Relaxed structures: B4PAsSb2

In B4PAsSb2, every B atom was replaced by Al or Ga. Each began in the structure of B4PAsSb2, and the atoms and the lattice relaxed within its symmetry.

B4PAsSb2 (Pmm2), relaxed in PBEsol+D4+SOC (our DFT code):
{"group": "Pmm2", "cell": {"a": 3.462, "b": 3.465, "c": 9.85}, "sites": [["As", "1b", 0, 0.5, 0.1111], ["B", "1a", 0, 0, 0.5024], ["B", "1a", 0, 0, 0.9919], ["B", "1d", 0.5, 0.5, 0.2274], ["B", "1d", 0.5, 0.5, 0.7786], ["P", "1c", 0.5, 0, 0.8841], ["Sb", "1b", 0, 0.5, 0.6386], ["Sb", "1c", 0.5, 0, 0.3659]]}

B4PAsSb2 (Pmm2), relaxed in r2SCAN+D3(BJ) (GPAW):
{"group": "Pmm2", "cell": {"a": 3.48, "b": 3.483, "c": 9.902}, "sites": [["As", "1b", 0, 0.5, 0.1119], ["B", "1a", 0, 0, 0.5022], ["B", "1a", 0, 0, 0.9924], ["B", "1d", 0.5, 0.5, 0.2287], ["B", "1d", 0.5, 0.5, 0.7769], ["P", "1c", 0.5, 0, 0.8837], ["Sb", "1b", 0, 0.5, 0.6378], ["Sb", "1c", 0.5, 0, 0.3663]]}

B4PAsSb2 (Pmm2), relaxed in MS1 (VASP):
{"group": "Pmm2", "cell": {"a": 3.502, "b": 3.505, "c": 9.992}, "sites": [["As", "1b", 0, 0.5, 0.1115], ["B", "1a", 0, 0, 0.5023], ["B", "1a", 0, 0, 0.992], ["B", "1d", 0.5, 0.5, 0.2277], ["B", "1d", 0.5, 0.5, 0.7783], ["P", "1c", 0.5, 0, 0.884], ["Sb", "1b", 0, 0.5, 0.6383], ["Sb", "1c", 0.5, 0, 0.366]]}

B4PAsSb2 (Pmm2), relaxed in HISS (our DFT code):
{"group": "Pmm2", "cell": {"a": 3.472, "b": 3.474, "c": 9.884}, "sites": [["As", "1b", 0, 0.5, 0.1121], ["B", "1a", 0, 0, 0.5021], ["B", "1a", 0, 0, 0.9927], ["B", "1d", 0.5, 0.5, 0.2288], ["B", "1d", 0.5, 0.5, 0.7765], ["P", "1c", 0.5, 0, 0.8837], ["Sb", "1b", 0, 0.5, 0.6377], ["Sb", "1c", 0.5, 0, 0.3664]]}

Al4PAsSb2 (Pmm2), relaxed in HSE06 (our DFT code):
{"group": "Pmm2", "cell": {"a": 4.154, "b": 4.155, "c": 11.718}, "sites": [["Al", "1a", 0, 0, 0.5022], ["Al", "1a", 0, 0, 0.9937], ["Al", "1d", 0.5, 0.5, 0.228], ["Al", "1d", 0.5, 0.5, 0.7761], ["As", "1b", 0, 0.5, 0.1104], ["P", "1c", 0.5, 0, 0.8853], ["Sb", "1b", 0, 0.5, 0.639], ["Sb", "1c", 0.5, 0, 0.3652]]}

Al4PAsSb2 (Pmm2), relaxed in PBEsol+D4+SOC (our DFT code):
{"group": "Pmm2", "cell": {"a": 4.126, "b": 4.127, "c": 11.608}, "sites": [["Al", "1a", 0, 0, 0.5023], ["Al", "1a", 0, 0, 0.9934], ["Al", "1d", 0.5, 0.5, 0.2272], ["Al", "1d", 0.5, 0.5, 0.7771], ["As", "1b", 0, 0.5, 0.1098], ["P", "1c", 0.5, 0, 0.8857], ["Sb", "1b", 0, 0.5, 0.6395], ["Sb", "1c", 0.5, 0, 0.3649]]}

Al4PAsSb2 (Pmm2), relaxed in r2SCAN+D3(BJ) (GPAW):
{"group": "Pmm2", "cell": {"a": 4.138, "b": 4.139, "c": 11.665}, "sites": [["Al", "1a", 0, 0, 0.5022], ["Al", "1a", 0, 0, 0.9938], ["Al", "1d", 0.5, 0.5, 0.2278], ["Al", "1d", 0.5, 0.5, 0.7763], ["As", "1b", 0, 0.5, 0.1103], ["P", "1c", 0.5, 0, 0.8855], ["Sb", "1b", 0, 0.5, 0.6391], ["Sb", "1c", 0.5, 0, 0.365]]}

Al4PAsSb2 (Pmm2), relaxed in MS1 (VASP):
{"group": "Pmm2", "cell": {"a": 4.17, "b": 4.171, "c": 11.796}, "sites": [["Al", "1a", 0, 0, 0.5022], ["Al", "1a", 0, 0, 0.9936], ["Al", "1d", 0.5, 0.5, 0.2278], ["Al", "1d", 0.5, 0.5, 0.7764], ["As", "1b", 0, 0.5, 0.1103], ["P", "1c", 0.5, 0, 0.8854], ["Sb", "1b", 0, 0.5, 0.6391], ["Sb", "1c", 0.5, 0, 0.3651]]}

Al4PAsSb2 (Pmm2), relaxed in HISS (our DFT code):
{"group": "Pmm2", "cell": {"a": 4.137, "b": 4.138, "c": 11.685}, "sites": [["Al", "1a", 0, 0, 0.5022], ["Al", "1a", 0, 0, 0.9939], ["Al", "1d", 0.5, 0.5, 0.2281], ["Al", "1d", 0.5, 0.5, 0.7759], ["As", "1b", 0, 0.5, 0.1106], ["P", "1c", 0.5, 0, 0.8852], ["Sb", "1b", 0, 0.5, 0.6389], ["Sb", "1c", 0.5, 0, 0.3653]]}

Ga4PAsSb2 (Pmm2), relaxed in HSE06 (our DFT code):
{"group": "Pmm2", "cell": {"a": 4.143, "b": 4.144, "c": 11.7}, "sites": [["As", "1b", 0, 0.5, 0.1119], ["Ga", "1a", 0, 0, 0.5021], ["Ga", "1a", 0, 0, 0.994], ["Ga", "1d", 0.5, 0.5, 0.2302], ["Ga", "1d", 0.5, 0.5, 0.7738], ["P", "1c", 0.5, 0, 0.8841], ["Sb", "1b", 0, 0.5, 0.6376], ["Sb", "1c", 0.5, 0, 0.3664]]}

Ga4PAsSb2 (Pmm2), relaxed in PBEsol+D4+SOC (our DFT code):
{"group": "Pmm2", "cell": {"a": 4.094, "b": 4.095, "c": 11.544}, "sites": [["As", "1b", 0, 0.5, 0.1114], ["Ga", "1a", 0, 0, 0.5022], ["Ga", "1a", 0, 0, 0.9936], ["Ga", "1d", 0.5, 0.5, 0.2293], ["Ga", "1d", 0.5, 0.5, 0.7749], ["P", "1c", 0.5, 0, 0.8844], ["Sb", "1b", 0, 0.5, 0.6381], ["Sb", "1c", 0.5, 0, 0.3661]]}

Ga4PAsSb2 (Pmm2), relaxed in r2SCAN+D3(BJ) (GPAW):
{"group": "Pmm2", "cell": {"a": 4.12, "b": 4.121, "c": 11.619}, "sites": [["As", "1b", 0, 0.5, 0.1121], ["Ga", "1a", 0, 0, 0.502], ["Ga", "1a", 0, 0, 0.9943], ["Ga", "1d", 0.5, 0.5, 0.2305], ["Ga", "1d", 0.5, 0.5, 0.7732], ["P", "1c", 0.5, 0, 0.8841], ["Sb", "1b", 0, 0.5, 0.6374], ["Sb", "1c", 0.5, 0, 0.3664]]}

Ga4PAsSb2 (Pmm2), relaxed in MS1 (VASP):
{"group": "Pmm2", "cell": {"a": 4.136, "b": 4.164, "c": 11.734}, "sites": [["As", "1b", 0, 0.5, 0.112], ["Ga", "1a", 0, 0, 0.5027], ["Ga", "1a", 0, 0, 0.9943], ["Ga", "1d", 0.5, 0.5, 0.2312], ["Ga", "1d", 0.5, 0.5, 0.7734], ["P", "1c", 0.5, 0, 0.8833], ["Sb", "1b", 0, 0.5, 0.6368], ["Sb", "1c", 0.5, 0, 0.3665]]}

Ga4PAsSb2 (Pmm2), relaxed in HISS (our DFT code):
{"group": "Pmm2", "cell": {"a": 4.111, "b": 4.112, "c": 11.631}, "sites": [["As", "1b", 0, 0.5, 0.112], ["Ga", "1a", 0, 0, 0.502], ["Ga", "1a", 0, 0, 0.9941], ["Ga", "1d", 0.5, 0.5, 0.2302], ["Ga", "1d", 0.5, 0.5, 0.7738], ["P", "1c", 0.5, 0, 0.8841], ["Sb", "1b", 0, 0.5, 0.6375], ["Sb", "1c", 0.5, 0, 0.3664]]}
